Relaxed structures: NbV2WSi8

In NbV2WSi8, one V atom in 4 was replaced by Ti or Mn. All runs used one cell of 24 atoms, in which the atoms and the lattice relaxed.

NbV2WSi8 (Pmmm), relaxed in r2SCAN (VASP):
{"group": "Pmmm", "cell": {"a": 3.181, "b": 6.387, "c": 7.869}, "sites": [["Nb", "1h", 0.5, 0.5, 0.5], ["Si", "2s", 0.5, 0, 0.159], ["Si", "2t", 0.5, 0.5, 0.1575], ["Si", "4u", 0, 0.2445, 0.3259], ["V", "2m", 0, 0.2488, 0], ["W", "1d", 0.5, 0, 0.5]]}

Ti substituting for V in NbV2WSi8 (Pmmm), 1 in 4, relaxed in PBE (Quantum ESPRESSO):
{"group": "Cmm2", "cell": {"a": 6.415, "b": 15.94, "c": 6.437}, "sites": [["Nb", "4c", 0.25, 0.25, 0.5001], ["Si", "4e", 0, 0.1634, 0.2468], ["Si", "4e", 0, 0.1645, 0.7554], ["Si", "4e", 0, 0.3364, 0.7549], ["Si", "4e", 0, 0.3365, 0.2463], ["Si", "8f", 0.2461, 0.4204, 0.495], ["Si", "8f", 0.2467, 0.4196, 0.0033], ["Ti", "2a", 0, 0, 0.75], ["V", "2a", 0, 0, 0.2493], ["V", "2b", 0, 0.5, 0.2487], ["V", "2b", 0, 0.5, 0.7509], ["W", "4c", 0.25, 0.25, 0.0003]]}

Ti substituting for V in NbV2WSi8 (Pmmm), 1 in 4, relaxed in r2SCAN (VASP):
{"group": "Cmm2", "cell": {"a": 6.387, "b": 15.826, "c": 6.412}, "sites": [["Nb", "4c", 0.25, 0.25, 0.4997], ["Si", "4e", 0, 0.1633, 0.7544], ["Si", "4e", 0, 0.1645, 0.2427], ["Si", "4e", 0, 0.3365, 0.2435], ["Si", "4e", 0, 0.3366, 0.7551], ["Si", "8f", 0.2454, 0.4205, 0.5059], ["Si", "8f", 0.2463, 0.4196, 0.9962], ["Ti", "2a", 0, 0, 0.2502], ["V", "2a", 0, 0, 0.7507], ["V", "2b", 0, 0.5, 0.2489], ["V", "2b", 0, 0.5, 0.7517], ["W", "4c", 0.25, 0.25, 0.9997]]}

Mn substituting for V in NbV2WSi8 (Pmmm), 1 in 4, relaxed in PBE (Quantum ESPRESSO):
{"group": "Cmm2", "cell": {"a": 6.372, "b": 15.736, "c": 6.403}, "sites": [["Mn", "2a", 0, 0, 0.7527], ["Nb", "4c", 0.25, 0.25, 0.501], ["Si", "4e", 0, 0.1627, 0.2458], ["Si", "4e", 0, 0.1628, 0.7532], ["Si", "4e", 0, 0.3373, 0.2462], ["Si", "4e", 0, 0.3379, 0.7535], ["Si", "8f", 0.2483, 0.0787, 0.5017], ["Si", "8f", 0.2487, 0.0793, 0.9989], ["V", "2a", 0, 0, 0.2484], ["V", "2b", 0, 0.5, 0.2484], ["V", "2b", 0, 0.5, 0.7513], ["W", "4c", 0.25, 0.25, 0.9987]]}

Mn substituting for V in NbV2WSi8 (Pmmm), 1 in 4, relaxed in r2SCAN (VASP):
{"group": "Cmm2", "cell": {"a": 6.331, "b": 15.628, "c": 6.378}, "sites": [["Mn", "2a", 0, 0, 0.2471], ["Nb", "4c", 0.25, 0.25, 0.4989], ["Si", "4e", 0, 0.1626, 0.7556], ["Si", "4e", 0, 0.1626, 0.2455], ["Si", "4e", 0, 0.3374, 0.7552], ["Si", "4e", 0, 0.3381, 0.2451], ["Si", "8f", 0.248, 0.0784, 0.498], ["Si", "8f", 0.2485, 0.0792, 0.0014], ["V", "2a", 0, 0, 0.7518], ["V", "2b", 0, 0.5, 0.2486], ["V", "2b", 0, 0.5, 0.7517], ["W", "4c", 0.25, 0.25, 0.0014]]}
